Relaxed structures: Y3TiGa12

One point defect at a time was put into Y3TiGa12: Ti-on-Y antisite (site 1 of 2); Ga interstitial. The perfect cell has 32 atoms. Its lattice was held, and the atoms relaxed.

Y3TiGa12 (P4/mmm), relaxed in r2SCAN:
{"group": "P4/mmm", "cell": {"a": 4.179, "c": 16.697}, "sites": [["Ga", "1c", 0.5, 0.5, 0], ["Ga", "1d", 0.5, 0.5, 0.5], ["Ga", "2h", 0.5, 0.5, 0.2519], ["Ga", "4i", 0, 0.5, 0.129], ["Ga", "4i", 0, 0.5, 0.3877], ["Ti", "1b", 0, 0, 0.5], ["Y", "1a", 0, 0, 0], ["Y", "2g", 0, 0, 0.2598]]}

Y3TiGa12 (P4/mmm), relaxed in PBEsol:
{"group": "P4/mmm", "cell": {"a": 4.146, "c": 16.556}, "sites": [["Ga", "1c", 0.5, 0.5, 0], ["Ga", "1d", 0.5, 0.5, 0.5], ["Ga", "2h", 0.5, 0.5, 0.2533], ["Ga", "4i", 0, 0.5, 0.1288], ["Ga", "4i", 0, 0.5, 0.3868], ["Ti", "1b", 0, 0, 0.5], ["Y", "1a", 0, 0, 0], ["Y", "2g", 0, 0, 0.2592]]}

Y3TiGa12 (P4/mmm), relaxed in r2SCAN+SOC:
{"group": "P4/mmm", "cell": {"a": 4.179, "c": 16.698}, "sites": [["Ga", "1c", 0.5, 0.5, 0], ["Ga", "1d", 0.5, 0.5, 0.5], ["Ga", "2h", 0.5, 0.5, 0.2518], ["Ga", "4i", 0, 0.5, 0.129], ["Ga", "4i", 0, 0.5, 0.3876], ["Ti", "1b", 0, 0, 0.5], ["Y", "1a", 0, 0, 0], ["Y", "2g", 0, 0, 0.2598]]}

A neutral Ti-on-Y antisite (site 1 of 2) in Y3TiGa12 (P4/mmm), 32-atom cell, relaxed in r2SCAN:
{"group": "I4/mmm", "cell": {"a": 5.91, "c": 33.394}, "sites": [["Ga", "4c", 0, 0.5, 0], ["Ga", "4d", 0, 0.5, 0.25], ["Ga", "8g", 0, 0.5, 0.1257], ["Ga", "16m", 0.2405, 0.2405, 0.0611], ["Ga", "16m", 0.2486, 0.2486, 0.3072], ["Ti", "2a", 0, 0, 0], ["Ti", "4e", 0, 0, 0.2502], ["Y", "2b", 0, 0, 0.5], ["Y", "4e", 0, 0, 0.1287], ["Y", "4e", 0, 0, 0.3743]]}

A neutral Ti-on-Y antisite (site 1 of 2) in Y3TiGa12 (P4/mmm), 32-atom cell, relaxed in PBEsol:
{"group": "I4/mmm", "cell": {"a": 5.864, "c": 33.111}, "sites": [["Ga", "4c", 0, 0.5, 0], ["Ga", "4d", 0, 0.5, 0.25], ["Ga", "8g", 0, 0.5, 0.126], ["Ga", "16m", 0.2416, 0.2416, 0.0613], ["Ga", "16m", 0.2487, 0.2487, 0.3075], ["Ti", "2a", 0, 0, 0], ["Ti", "4e", 0, 0, 0.2501], ["Y", "2b", 0, 0, 0.5], ["Y", "4e", 0, 0, 0.1285], ["Y", "4e", 0, 0, 0.3741]]}

A neutral Ti-on-Y antisite (site 1 of 2) in Y3TiGa12 (P4/mmm), 32-atom cell, relaxed in r2SCAN+SOC:
{"group": "I4/mmm", "cell": {"a": 5.91, "c": 33.395}, "sites": [["Ga", "4c", 0, 0.5, 0], ["Ga", "4d", 0, 0.5, 0.25], ["Ga", "8g", 0, 0.5, 0.1257], ["Ga", "16m", 0.2405, 0.2405, 0.0611], ["Ga", "16m", 0.2486, 0.2486, 0.3072], ["Ti", "2a", 0, 0, 0], ["Ti", "4e", 0, 0, 0.2502], ["Y", "2b", 0, 0, 0.5], ["Y", "4e", 0, 0, 0.1287], ["Y", "4e", 0, 0, 0.3743]]}

A neutral Ga interstitial in Y3TiGa12 (P4/mmm), 32-atom cell, relaxed in r2SCAN:
{"group": "I4/mmm", "cell": {"a": 5.91, "c": 33.394}, "sites": [["Ga", "2a", 0, 0, 0], ["Ga", "4e", 0, 0, 0.1385], ["Ga", "4e", 0, 0, 0.2479], ["Ga", "4e", 0, 0, 0.3749], ["Ga", "4e", 0, 0, 0.4646], ["Ga", "16m", 0.2239, 0.2239, 0.0686], ["Ga", "16m", 0.2439, 0.2439, 0.3041], ["Ti", "4d", 0, 0.5, 0.25], ["Y", "4c", 0, 0.5, 0], ["Y", "8g", 0, 0.5, 0.1335]]}

A neutral Ga interstitial in Y3TiGa12 (P4/mmm), 32-atom cell, relaxed in PBEsol:
{"group": "I4/mmm", "cell": {"a": 5.864, "c": 33.111}, "sites": [["Ga", "2a", 0, 0, 0], ["Ga", "4e", 0, 0, 0.1379], ["Ga", "4e", 0, 0, 0.2478], ["Ga", "4e", 0, 0, 0.3735], ["Ga", "4e", 0, 0, 0.4645], ["Ga", "16m", 0.2243, 0.2243, 0.0686], ["Ga", "16m", 0.2434, 0.2434, 0.3046], ["Ti", "4d", 0, 0.5, 0.25], ["Y", "4c", 0, 0.5, 0], ["Y", "8g", 0, 0.5, 0.1331]]}

A neutral Ga interstitial in Y3TiGa12 (P4/mmm), 32-atom cell, relaxed in r2SCAN+SOC:
{"group": "I4/mmm", "cell": {"a": 5.91, "c": 33.395}, "sites": [["Ga", "2a", 0, 0, 0], ["Ga", "4e", 0, 0, 0.1385], ["Ga", "4e", 0, 0, 0.2479], ["Ga", "4e", 0, 0, 0.3749], ["Ga", "4e", 0, 0, 0.4646], ["Ga", "16m", 0.2239, 0.2239, 0.0686], ["Ga", "16m", 0.2439, 0.2439, 0.3041], ["Ti", "4d", 0, 0.5, 0.25], ["Y", "4c", 0, 0.5, 0], ["Y", "8g", 0, 0.5, 0.1335]]}
